Relaxed structures: Zn8SeTe7

One point defect at a time was put into Zn8SeTe7: Zn vacancy (site 2 of 6); Zn vacancy (site 4 of 6); F interstitial. The perfect cell has 32 atoms. Its lattice was held, and the atoms relaxed.

A neutral Zn vacancy (site 2 of 6) in Zn8SeTe7 (Cm), 32-atom cell, relaxed in r2SCAN:
31
Lattice="0 -8.5475 0 0.0004 4.2738 7.4039 -14.0718 0 -0.0007" pbc="T T T"
Te -4.383 -6.417 1.248
Te -11.442 -2.142 1.248
Te -4.38 -2.142 1.188
Zn -0.05 -2.047 1.179
Zn -0.078 -6.495 1.288
Te -11.461 -6.407 1.252
Zn -7.038 -6.328 1.288
Zn -6.998 -2.227 1.31
Zn -10.415 -4.279 2.455
Se -7.908 -4.279 2.458
Te -0.877 -4.258 2.473
Zn -3.508 -4.243 2.497
Zn -10.535 0.002 2.473
Te -7.905 0 2.471
Zn -3.389 -0.038 2.478
Se -0.881 -0.009 2.464
Zn -7.032 -4.259 4.817
Te -11.4 -4.277 4.916
Te -11.496 0.007 4.922
Zn -6.942 -0.005 4.927
Zn -0.094 0.099 4.881
Zn -14.056 -4.355 4.973
Te -4.423 -4.36 4.958
Te -4.337 0.068 4.957
Zn -3.538 -2.161 6.123
Zn -10.562 -2.122 6.177
Te -7.916 -2.126 6.174
Te -0.891 -2.144 6.157
Zn -10.537 2.12 6.177
Te -7.903 2.132 6.179
Te -1.095 2.161 6.171

A neutral Zn vacancy (site 2 of 6) in Zn8SeTe7 (Cm), 32-atom cell, relaxed in PBEsol:
31
Lattice="0 -8.4821 0 0.0003 4.2411 7.3469 -13.9589 0 -0.0005" pbc="T T T"
Te -4.322 -2.126 1.122
Te -11.372 -6.357 1.243
Te -4.344 -6.366 1.24
Te -11.359 -2.126 1.238
Zn -0.06 -2.031 1.166
Zn -0.084 -6.446 1.279
Zn -6.976 -6.279 1.278
Zn -6.921 -2.212 1.295
Zn -10.324 -4.245 2.434
Se -7.836 -4.243 2.44
Se -0.882 -0.011 2.446
Zn -3.498 -4.195 2.488
Te -0.877 -4.224 2.455
Zn -10.443 0.001 2.453
Te -7.831 -0.006 2.452
Zn -3.381 -0.049 2.466
Zn -6.958 -4.234 4.783
Zn -0.104 0.102 4.844
Te -4.365 -4.373 4.95
Zn -13.947 -4.329 4.938
Te -11.313 -4.244 4.878
Te -11.413 0.008 4.883
Zn -6.868 -0.001 4.891
Te -4.279 0.116 4.948
Zn -10.471 -2.102 6.129
Te -7.843 -2.112 6.122
Zn -3.525 -2.143 6.064
Te -0.89 -2.128 6.108
Zn -10.454 2.104 6.129
Te -7.842 2.114 6.133
Te -1.137 2.146 6.123

A neutral Zn vacancy (site 4 of 6) in Zn8SeTe7 (Cm), 32-atom cell, relaxed in r2SCAN:
31
Lattice="0 -8.5475 0 0.0004 4.2738 7.4039 -14.0718 0 -0.0007" pbc="T T T"
Zn -14.049 -6.524 1.28
Te -4.392 -6.419 1.252
Te -11.446 -6.348 1.295
Zn -7.064 -6.246 1.338
Zn -7.064 -2.302 1.338
Te -11.446 -2.199 1.295
Te -4.392 -2.128 1.252
Zn -14.049 -2.023 1.28
Zn -10.554 0 2.422
Te -7.917 0 2.44
Se -7.957 -4.274 2.455
Zn -3.482 -4.274 2.473
Te -0.865 -4.274 2.459
Zn -3.379 0 2.47
Se -0.883 0 2.471
Zn -7.108 -4.274 4.738
Te -11.4 -4.274 4.823
Zn -0.036 0 4.833
Zn -13.994 -4.274 4.938
Te -4.445 -4.274 4.923
Te -11.464 0 4.92
Zn -7.086 0 4.929
Te -4.41 0 4.916
Zn -10.581 -2.168 6.201
Te -7.931 -2.152 6.19
Zn -3.524 -2.142 6.169
Te -0.888 -2.143 6.169
Zn -3.524 2.142 6.169
Te -0.888 2.143 6.169
Zn -10.581 2.168 6.201
Te -7.931 2.152 6.19

A neutral Zn vacancy (site 4 of 6) in Zn8SeTe7 (Cm), 32-atom cell, relaxed in PBEsol:
31
Lattice="0 -8.4821 0 0.0003 4.2411 7.3469 -13.9589 0 -0.0005" pbc="T T T"
Te -4.363 -6.37 1.243
Te -4.363 -2.112 1.243
Zn -13.919 -6.47 1.275
Te -11.334 -6.253 1.311
Zn -7.014 -6.195 1.332
Zn -7.014 -2.287 1.332
Te -11.334 -2.229 1.311
Zn -13.919 -2.012 1.275
Se -7.944 -4.241 2.437
Te -0.859 -4.241 2.441
Zn -10.487 0 2.385
Te -7.862 0 2.417
Zn -3.346 0 2.448
Se -0.867 0 2.449
Zn -3.453 -4.241 2.454
Te -11.287 -4.241 4.728
Zn -7.058 -4.241 4.698
Zn -0.03 0 4.795
Zn -13.864 -4.241 4.897
Te -4.416 -4.241 4.884
Te -11.366 0 4.88
Zn -7.034 0 4.892
Te -4.378 0 4.875
Te -7.874 -2.139 6.145
Zn -3.49 -2.126 6.121
Te -0.871 -2.129 6.127
Te -7.874 2.139 6.145
Zn -3.49 2.126 6.121
Te -0.871 2.129 6.127
Zn -10.513 -2.165 6.159
Zn -10.513 2.165 6.159

A neutral F interstitial in Zn8SeTe7 (Cm), 32-atom cell, relaxed in r2SCAN:
33
Lattice="0 -8.5475 0 0.0004 4.2738 7.4039 -14.0718 0 -0.0007" pbc="T T T"
F -6.24 -4.336 0.31
Zn -6.985 -6.055 1.158
Zn -6.985 -2.618 1.158
Zn -0.04 -6.557 1.33
Te -11.464 -6.481 1.292
Te -11.464 -2.191 1.292
Zn -0.04 -2.116 1.33
Te -4.353 -6.528 1.361
Te -4.353 -2.144 1.361
Te -7.833 -0.062 2.301
Zn -10.534 -4.336 2.54
Zn -3.522 -4.336 2.52
Te -0.893 -4.336 2.516
Zn -10.415 -0.062 2.486
Se -0.855 -0.062 2.514
Se -8.088 -4.336 2.618
Zn -3.338 -0.062 2.589
Zn -7.096 -0.062 4.816
Zn -7.168 -4.336 4.886
Te -11.495 -0.062 4.916
Zn -0.063 -0.062 4.877
Te -11.508 -4.336 4.986
Te -4.501 -4.336 4.98
Zn -0.057 -4.336 4.993
Te -4.427 -0.062 4.987
Te -8.004 -2.183 6.123
Te -8.004 2.058 6.123
Zn -10.611 -2.185 6.203
Te -0.934 -2.192 6.225
Zn -10.611 2.06 6.203
Te -0.934 2.067 6.225
Zn -3.585 -2.203 6.261
Zn -3.585 2.078 6.261

A neutral F interstitial in Zn8SeTe7 (Cm), 32-atom cell, relaxed in PBEsol:
33
Lattice="0 -8.4821 0 0.0003 4.2411 7.3469 -13.9589 0 -0.0005" pbc="T T T"
F -6.169 -4.303 0.301
Zn -6.941 -6.031 1.162
Zn -6.941 -2.574 1.162
Zn -0.04 -6.506 1.32
Te -11.372 -6.432 1.282
Te -11.372 -2.173 1.282
Zn -0.04 -2.1 1.32
Te -4.326 -6.478 1.356
Te -4.326 -2.128 1.356
Te -7.759 -0.062 2.256
Zn -10.452 -4.303 2.52
Zn -3.493 -4.303 2.504
Te -0.885 -4.303 2.499
Zn -10.326 -0.062 2.462
Se -0.848 -0.062 2.493
Se -8.02 -4.303 2.592
Zn -3.311 -0.062 2.574
Zn -7.044 -0.062 4.758
Zn -0.061 -0.062 4.838
Zn -7.113 -4.303 4.85
Te -4.466 -4.303 4.945
Te -11.399 -0.062 4.872
Te -11.416 -4.303 4.95
Zn -0.058 -4.303 4.96
Te -4.399 -0.062 4.953
Te -7.932 -2.159 6.076
Te -7.932 2.035 6.076
Zn -10.522 -2.166 6.154
Zn -3.56 -2.186 6.218
Te -0.93 -2.171 6.179
Zn -10.522 2.042 6.154
Te -0.93 2.048 6.179
Zn -3.56 2.062 6.218
